Computed properties of Ag4InGa5 (Cm)

Ag4InGa5 was derived from Pd2In3 (P-3m1) by replacing 83.3% of the In by Ga in an ordered pattern, then replacing Pd by Ag.

Method
The geometry is from PBEsol (VASP, 450 eV cutoff) under symmetry constraints. Values from the machine-learned potential PET-OMat-S follow a separate relaxation.

Computing times, on virtual CPUs of a shared Intel Xeon server
Method | k-points | One run
PBEsol (VASP) | 7×7×7 | not given
r2SCAN (GPAW) | 7×7×7 | 14 min on 8 CPUs
PET-OMat-S | n/a | under 1 s on 1 CPU
One run is the wall time to compute the 10-atom cell from scratch, at fixed geometry with those k-points, plus any analysis of its bands, orbitals and charges, which differs between methods.

The density of states is a broadened average over interpolated bands, and can be 20% or more from the value at the Fermi level itself.

Structure
The crystal is monoclinic (Cm). Its primitive cell in JSON:
{"lattice_angstrom": [[4.4606, 0.0, 0.0], [-2.2303, 2.402, -6.7394], [-2.2303, 6.3835, -0.2459]], "species": ["Ag", "Ag", "Ag", "Ag", "Ga", "Ga", "Ga", "Ga", "Ga", "In"], "fractional": [[0.0739, 0.3945, 0.7533], [0.5768, 0.921, 0.2327], [0.9195, 0.5878, 0.2513], [0.4355, 0.1243, 0.7467], [0.9742, 0.9734, 0.9751], [0.5147, 0.527, 0.5024], [0.313, 0.6215, 0.0046], [0.8189, 0.1609, 0.477], [0.6829, 0.343, 0.0229], [0.1904, 0.8468, 0.5341]]}

Properties
Property | PBEsol | PET-OMat-S
Formation energy (eV/atom) | 0.039 | 0.035
Volume per atom (Å³) | 18.93 | 20.17
Bulk modulus (GPa) | n/a | 57
Density of states at E_F (states/eV per atom) | 0.32 | n/a

It has no band gap in PBEsol.

Stability
At 0 K, PET-OMat-S finds no imaginary vibration in a supercell of 80 atoms. In PBEsol it is unstable against its elements.